ScY2AlN4 (P4mm)

ScY2AlN4 was modelled from ScIn2AlN4 (P4mm; itself made from ScN by substitution) by replacing In by Y.

We optimised the atoms and lattice with plane-wave PBE in VASP, keeping the symmetry. For comparison we relaxed it with the machine-learned potential MACE-MPA-0.

Computing times, on virtual CPUs of a shared server
Method | k-points | One run
PBE (VASP) | 8×8×3 | 2.3 min on 1 CPU
TPSS (VASP) | 8×8×3 | 6.4 min on 1 CPU
MACE-MPA-0 | n/a | under 1 s on 1 CPU
One run is the wall time to compute the 8-atom cell from scratch, at fixed geometry with those k-points, plus any analysis of its bands, orbitals and charges, which differs between methods.

A machine-learned potential finds that this structure, once disturbed, distorts and gains at least 45 meV per atom.

The crystal is tetragonal, P4mm (No. 99), with a = 3.342 Å, c = 9.136 Å. Its sites are N 1a (0, 0, 0.283), 1b (1/2, 1/2, 0.510), 1a (0, 0, 0.727), 1b (1/2, 1/2, 0.993); Al 1a (0, 0, 0.506); Sc 1b (1/2, 1/2, 0.730); Y 1a (0, 0, 0.985), 1b (1/2, 1/2, 0.266). Y has 6 N at 2.23 to 2.71 Å; Sc has 6 N at 2.01 to 2.40 Å; Al has 6 N at 2.02 to 2.36 Å.

Method | Band gap (eV) | Formation energy (eV/atom) | Volume per atom (Å³)
PBE | 0.27 | −1.457 | 12.76
MACE-MPA-0 | n/a | −1.458 | 12.81

The PBE gap is so narrow that the bands may be crossed or inverted.

At 0 K, MACE-MPA-0 finds it unstable, with imaginary vibration at the zone centre (down to 338i cm⁻¹).